Relaxed structures: Zr2CuAs4

In Zr2CuAs4, every Cu atom was replaced by Co, Ni, Ag or Au. Each began in the structure of Zr2CuAs4, and the atoms and the lattice relaxed within its symmetry.

Zr2CuAs4 (P-4m2), relaxed in LDA (Quantum ESPRESSO):
{"group": "P-4m2", "cell": {"a": 3.738, "c": 8.826}, "sites": [["As", "1c", 0.5, 0.5, 0.5], ["As", "1d", 0, 0, 0.5], ["As", "2g", 0, 0.5, 0.84], ["Cu", "1a", 0, 0, 0], ["Zr", "2g", 0, 0.5, 0.2627]]}

Zr2CuAs4 (P-4m2), relaxed in OFR2 (VASP):
{"group": "P-4m2", "cell": {"a": 3.756, "c": 9.039}, "sites": [["As", "1c", 0.5, 0.5, 0.5], ["As", "1d", 0, 0, 0.5], ["As", "2g", 0, 0.5, 0.839], ["Cu", "1a", 0, 0, 0], ["Zr", "2g", 0, 0.5, 0.2659]]}

Zr2CuAs4 (P-4m2), relaxed in HSE12s+SOC (our DFT code):
{"group": "P-4m2", "cell": {"a": 3.723, "c": 9.329}, "sites": [["As", "1c", 0.5, 0.5, 0.5], ["As", "1d", 0, 0, 0.5], ["As", "2g", 0, 0.5, 0.833], ["Cu", "1a", 0, 0, 0], ["Zr", "2g", 0, 0.5, 0.2719]]}

Zr2CoAs4 (P-4m2), relaxed in PBEsol (our DFT code):
{"group": "P-4m2", "cell": {"a": 3.815, "c": 8.404}, "sites": [["As", "1c", 0.5, 0.5, 0.5], ["As", "1d", 0, 0, 0.5], ["As", "2g", 0, 0.5, 0.8623], ["Co", "1a", 0, 0, 0], ["Zr", "2g", 0, 0.5, 0.2453]]}

Zr2CoAs4 (P-4m2), relaxed in OFR2 (VASP):
{"group": "P-4m2", "cell": {"a": 3.835, "c": 8.413}, "sites": [["As", "1c", 0.5, 0.5, 0.5], ["As", "1d", 0, 0, 0.5], ["As", "2g", 0, 0.5, 0.8636], ["Co", "1a", 0, 0, 0], ["Zr", "2g", 0, 0.5, 0.2442]]}

Zr2CoAs4 (P-4m2), relaxed in HSE06 (our DFT code):
{"group": "P-4m2", "cell": {"a": 3.832, "c": 8.42}, "sites": [["As", "1c", 0.5, 0.5, 0.5], ["As", "1d", 0, 0, 0.5], ["As", "2g", 0, 0.5, 0.8663], ["Co", "1a", 0, 0, 0], ["Zr", "2g", 0, 0.5, 0.243]]}

Zr2CoAs4 (P-4m2), relaxed in HSE12s+SOC (our DFT code):
{"group": "P-4m2", "cell": {"a": 3.825, "c": 8.417}, "sites": [["As", "1c", 0.5, 0.5, 0.5], ["As", "1d", 0, 0, 0.5], ["As", "2g", 0, 0.5, 0.8672], ["Co", "1a", 0, 0, 0], ["Zr", "2g", 0, 0.5, 0.2433]]}

Zr2NiAs4 (P-4m2), relaxed in PBEsol (our DFT code):
{"group": "P-4m2", "cell": {"a": 3.78, "c": 8.565}, "sites": [["As", "1c", 0.5, 0.5, 0.5], ["As", "1d", 0, 0, 0.5], ["As", "2g", 0, 0.5, 0.854], ["Ni", "1a", 0, 0, 0], ["Zr", "2g", 0, 0.5, 0.251]]}

Zr2NiAs4 (P-4m2), relaxed in OFR2 (VASP):
{"group": "P-4m2", "cell": {"a": 3.791, "c": 8.611}, "sites": [["As", "1c", 0.5, 0.5, 0.5], ["As", "1d", 0, 0, 0.5], ["As", "2g", 0, 0.5, 0.8546], ["Ni", "1a", 0, 0, 0], ["Zr", "2g", 0, 0.5, 0.2511]]}

Zr2NiAs4 (P-4m2), relaxed in HSE06 (our DFT code):
{"group": "P-4m2", "cell": {"a": 3.792, "c": 8.601}, "sites": [["As", "1c", 0.5, 0.5, 0.5], ["As", "1d", 0, 0, 0.5], ["As", "2g", 0, 0.5, 0.8556], ["Ni", "1a", 0, 0, 0], ["Zr", "2g", 0, 0.5, 0.2507]]}

Zr2NiAs4 (P-4m2), relaxed in HSE12s+SOC (our DFT code):
{"group": "P-4m2", "cell": {"a": 3.788, "c": 8.584}, "sites": [["As", "1c", 0.5, 0.5, 0.5], ["As", "1d", 0, 0, 0.5], ["As", "2g", 0, 0.5, 0.8562], ["Ni", "1a", 0, 0, 0], ["Zr", "2g", 0, 0.5, 0.2504]]}

Zr2AgAs4 (P-4m2), relaxed in PBEsol (our DFT code):
{"group": "P-4m2", "cell": {"a": 3.721, "c": 9.712}, "sites": [["Ag", "1a", 0, 0, 0], ["As", "1c", 0.5, 0.5, 0.5], ["As", "1d", 0, 0, 0.5], ["As", "2g", 0, 0.5, 0.8137], ["Zr", "2g", 0, 0.5, 0.2814]]}

Zr2AgAs4 (P-4m2), relaxed in OFR2 (VASP):
{"group": "P-4m2", "cell": {"a": 3.727, "c": 9.827}, "sites": [["Ag", "1a", 0, 0, 0], ["As", "1c", 0.5, 0.5, 0.5], ["As", "1d", 0, 0, 0.5], ["As", "2g", 0, 0.5, 0.8137], ["Zr", "2g", 0, 0.5, 0.2832]]}

Zr2AgAs4 (P-4m2), relaxed in HSE06 (our DFT code):
{"group": "P-4m2", "cell": {"a": 3.718, "c": 10.009}, "sites": [["Ag", "1a", 0, 0, 0], ["As", "1c", 0.5, 0.5, 0.5], ["As", "1d", 0, 0, 0.5], ["As", "2g", 0, 0.5, 0.8104], ["Zr", "2g", 0, 0.5, 0.2872]]}

Zr2AgAs4 (P-4m2), relaxed in HSE12s+SOC (our DFT code):
{"group": "P-4m2", "cell": {"a": 3.712, "c": 10.05}, "sites": [["Ag", "1a", 0, 0, 0], ["As", "1c", 0.5, 0.5, 0.5], ["As", "1d", 0, 0, 0.5], ["As", "2g", 0, 0.5, 0.8096], ["Zr", "2g", 0, 0.5, 0.2881]]}

Zr2AuAs4 (P-4m2), relaxed in PBEsol (our DFT code):
{"group": "P-4m2", "cell": {"a": 3.751, "c": 9.473}, "sites": [["As", "1c", 0.5, 0.5, 0.5], ["As", "1d", 0, 0, 0.5], ["As", "2g", 0, 0.5, 0.8158], ["Au", "1a", 0, 0, 0], ["Zr", "2g", 0, 0.5, 0.276]]}

Zr2AuAs4 (P-4m2), relaxed in LDA (Quantum ESPRESSO):
{"group": "P-4m2", "cell": {"a": 3.735, "c": 9.383}, "sites": [["As", "1c", 0.5, 0.5, 0.5], ["As", "1d", 0, 0, 0.5], ["As", "2g", 0, 0.5, 0.8161], ["Au", "1a", 0, 0, 0], ["Zr", "2g", 0, 0.5, 0.2751]]}

Zr2AuAs4 (P-4m2), relaxed in OFR2 (VASP):
{"group": "P-4m2", "cell": {"a": 3.757, "c": 9.562}, "sites": [["As", "1c", 0.5, 0.5, 0.5], ["As", "1d", 0, 0, 0.5], ["As", "2g", 0, 0.5, 0.8162], ["Au", "1a", 0, 0, 0], ["Zr", "2g", 0, 0.5, 0.2772]]}

Zr2AuAs4 (P-4m2), relaxed in HSE06 (our DFT code):
{"group": "P-4m2", "cell": {"a": 3.745, "c": 9.679}, "sites": [["As", "1c", 0.5, 0.5, 0.5], ["As", "1d", 0, 0, 0.5], ["As", "2g", 0, 0.5, 0.8151], ["Au", "1a", 0, 0, 0], ["Zr", "2g", 0, 0.5, 0.2794]]}

Zr2AuAs4 (P-4m2), relaxed in HSE12s+SOC (our DFT code):
{"group": "P-4m2", "cell": {"a": 3.742, "c": 9.654}, "sites": [["As", "1c", 0.5, 0.5, 0.5], ["As", "1d", 0, 0, 0.5], ["As", "2g", 0, 0.5, 0.8159], ["Au", "1a", 0, 0, 0], ["Zr", "2g", 0, 0.5, 0.2789]]}

Zr2AuAs4 (P-4m2), held on the lattice of Zr2CuAs4, relaxed in r2SCAN (our DFT code):
{"group": "P-4m2", "cell": {"a": 3.765, "c": 9.149}, "sites": [["As", "1c", 0.5, 0.5, 0.5], ["As", "1d", 0, 0, 0.5], ["As", "2g", 0, 0.5, 0.8166], ["Au", "1a", 0, 0, 0], ["Zr", "2g", 0, 0.5, 0.2733]]}

Zr2AuAs4 (P-4m2), held on the lattice of Zr2CuAs4, relaxed in PBEsol (our DFT code):
{"group": "P-4m2", "cell": {"a": 3.754, "c": 8.924}, "sites": [["As", "1c", 0.5, 0.5, 0.5], ["As", "1d", 0, 0, 0.5], ["As", "2g", 0, 0.5, 0.8144], ["Au", "1a", 0, 0, 0], ["Zr", "2g", 0, 0.5, 0.2709]]}

Zr2AuAs4 (P-4m2), held on the lattice of Zr2CuAs4, relaxed in OFR2 (VASP):
{"group": "P-4m2", "cell": {"a": 3.756, "c": 9.04}, "sites": [["As", "1c", 0.5, 0.5, 0.5], ["As", "1d", 0, 0, 0.5], ["As", "2g", 0, 0.5, 0.8156], ["Au", "1a", 0, 0, 0], ["Zr", "2g", 0, 0.5, 0.2722]]}

Zr2AuAs4 (P-4m2), held on the lattice of Zr2CuAs4, relaxed in HSE06 (our DFT code):
{"group": "P-4m2", "cell": {"a": 3.732, "c": 9.258}, "sites": [["As", "1c", 0.5, 0.5, 0.5], ["As", "1d", 0, 0, 0.5], ["As", "2g", 0, 0.5, 0.8153], ["Au", "1a", 0, 0, 0], ["Zr", "2g", 0, 0.5, 0.2753]]}

Zr2AuAs4 (P-4m2), held on the lattice of Zr2CuAs4, relaxed in HSE12s+SOC (our DFT code):
{"group": "P-4m2", "cell": {"a": 3.723, "c": 9.33}, "sites": [["As", "1c", 0.5, 0.5, 0.5], ["As", "1d", 0, 0, 0.5], ["As", "2g", 0, 0.5, 0.8161], ["Au", "1a", 0, 0, 0], ["Zr", "2g", 0, 0.5, 0.2758]]}
